Relaxed structures: MgGaAlSe2Te2

In MgGaAlSe2Te2, a fraction x of the Te atoms was replaced by S. Every composition used one cell of 7 atoms with 2 of these sites, and the atoms and the lattice relaxed.

MgGaAlSe2Te2 (C2), relaxed in HSE06 (VASP):
{"group": "C2", "cell": {"a": 8.365, "b": 11.179, "c": 5.937, "beta": 133.05}, "sites": [["Al", "2b", 0, 0.729, 0.5], ["Ga", "2a", 0, 0.4916, 0], ["Mg", "2a", 0, 0.0019, 0], ["Se", "4c", 0.2251, 0.623, 0.9819], ["Te", "4c", 0.2276, 0.3522, 0.4844]]}

MgGaAlSe2Te2 (C2), relaxed in PBEsol (VASP):
{"group": "C2", "cell": {"a": 8.323, "b": 11.036, "c": 5.894, "beta": 133.07}, "sites": [["Al", "2b", 0, 0.7293, 0.5], ["Ga", "2a", 0, 0.4911, 0], ["Mg", "2a", 0, 0.0026, 0], ["Se", "4c", 0.2301, 0.626, 0.9939], ["Te", "4c", 0.2212, 0.3489, 0.4849]]}

MgGaAlSe2Te2 (C2), relaxed in LDA (GPAW):
{"group": "C2", "cell": {"a": 8.228, "b": 10.932, "c": 5.822, "beta": 133.18}, "sites": [["Al", "2b", 0, 0.7296, 0.5], ["Ga", "2a", 0, 0.4904, 0], ["Mg", "2a", 0, 0.0028, 0], ["Se", "4c", 0.233, 0.6267, 0.9982], ["Te", "4c", 0.2203, 0.3483, 0.4863]]}

MgGaAlSe2Te2 (C2), relaxed in revM06 (VASP):
{"group": "C2", "cell": {"a": 8.386, "b": 11.112, "c": 5.943, "beta": 133.33}, "sites": [["Al", "2b", 0, 0.7287, 0.5], ["Ga", "2a", 0, 0.4918, 0], ["Mg", "2a", 0, 0.0025, 0], ["Se", "4c", 0.2254, 0.6222, 0.981], ["Te", "4c", 0.2308, 0.3527, 0.4857]]}

MgGaAlSe2TeS (P1), relaxed in HSE06 (VASP):
7
Lattice="4.003 -5.3565 -0.0669 4.2033 5.5079 0.0167 -4.0197 -0.0408 4.1715" pbc="T T T"
Se 2.154 1.38 0.039
Ga 4.107 -0.055 0.066
S 4.193 -1.38 1.958
Al 2.011 2.632 2.08
Te 0.114 -1.66 2.161
Mg 4.202 0.031 3.98
Se 2.01 1.393 4.129

MgGaAlSe2TeS (P1), relaxed in PBEsol (VASP):
7
Lattice="3.9886 -5.3289 -0.0685 4.1594 5.4579 0.0234 -3.9889 -0.0268 4.1355" pbc="T T T"
Se 5.988 1.434 0.013
Ga 4.074 -0.068 0.075
S 4.113 -1.418 1.948
Te 0.164 -1.669 2.145
Al 1.987 2.61 2.065
Mg 4.176 0.026 3.941
Se -1.841 1.373 4.123

MgGaAlSe2TeS (P1), relaxed in r2SCAN (VASP):
7
Lattice="4.0085 -5.3786 -0.0665 4.194 5.5193 0.0159 -4.0182 -0.0359 4.1688" pbc="T T T"
Se 2.154 1.381 0.036
Ga 4.104 -0.059 0.067
S 4.189 -1.395 1.958
Al 2.002 2.636 2.079
Te 0.119 -1.659 2.16
Mg 4.199 0.025 3.973
Se 2.012 1.393 4.131

MgGaAlSe2TeS (P1), relaxed in LDA (GPAW):
7
Lattice="3.9423 -5.3077 -0.0636 4.0882 5.4193 0.0164 -3.9328 -0.0224 4.0789" pbc="T T T"
Se 5.914 1.425 0.031
Ga 4.014 -0.075 0.066
S 4.033 -1.44 1.93
Al 1.952 2.589 2.036
Te 0.183 -1.662 2.109
Mg 4.112 0.011 3.885
Se -1.825 1.375 4.044

MgGaAlSe2TeS (P1), relaxed in revM06 (VASP):
7
Lattice="4.0177 -5.3712 -0.0696 4.1616 5.4804 0.0117 -4.0106 -0.0209 4.16" pbc="T T T"
Se 2.152 1.365 0.041
Ga 4.098 -0.074 0.072
S 4.168 -1.426 1.95
Te 0.101 -1.629 2.144
Al 1.981 2.615 2.073
Mg 4.188 0.01 3.948
Se 2.018 1.378 4.114

MgGaAlSe2S2 (C2), relaxed in PBEsol (VASP):
{"group": "C2", "cell": {"a": 7.855, "b": 10.331, "c": 5.541, "beta": 133.62}, "sites": [["Al", "2b", 0, 0.2435, 0.5], ["Ga", "2a", 0, 0.4873, 0], ["Mg", "2a", 0, 0.9798, 0], ["S", "4c", 0.2279, 0.3541, 0.9879], ["Se", "4c", 0.2274, 0.6271, 0.4807]]}

MgGaAlSe2S2 (C2), relaxed in r2SCAN (VASP):
{"group": "C2", "cell": {"a": 7.899, "b": 10.438, "c": 5.58, "beta": 133.71}, "sites": [["Al", "2b", 0, 0.2439, 0.5], ["Ga", "2a", 0, 0.487, 0], ["Mg", "2a", 0, 0.9802, 0], ["S", "4c", 0.2239, 0.3567, 0.9784], ["Se", "4c", 0.2336, 0.6242, 0.4807]]}

MgGaAlSe2S2 (C2), relaxed in LDA (GPAW):
{"group": "C2", "cell": {"a": 7.766, "b": 10.264, "c": 5.474, "beta": 133.68}, "sites": [["Al", "2b", 0, 0.2432, 0.5], ["Ga", "2a", 0, 0.4882, 0], ["Mg", "2a", 0, 0.9796, 0], ["S", "4c", 0.2319, 0.3527, 0.9931], ["Se", "4c", 0.2265, 0.6282, 0.4839]]}

MgGaAlSe2S2 (C2), relaxed in revM06 (VASP):
{"group": "C2", "cell": {"a": 7.898, "b": 10.387, "c": 5.576, "beta": 133.9}, "sites": [["Al", "2b", 0, 0.2438, 0.5], ["Ga", "2a", 0, 0.4868, 0], ["Mg", "2a", 0, 0.9806, 0], ["S", "4c", 0.2254, 0.3566, 0.9797], ["Se", "4c", 0.2352, 0.6242, 0.4816]]}
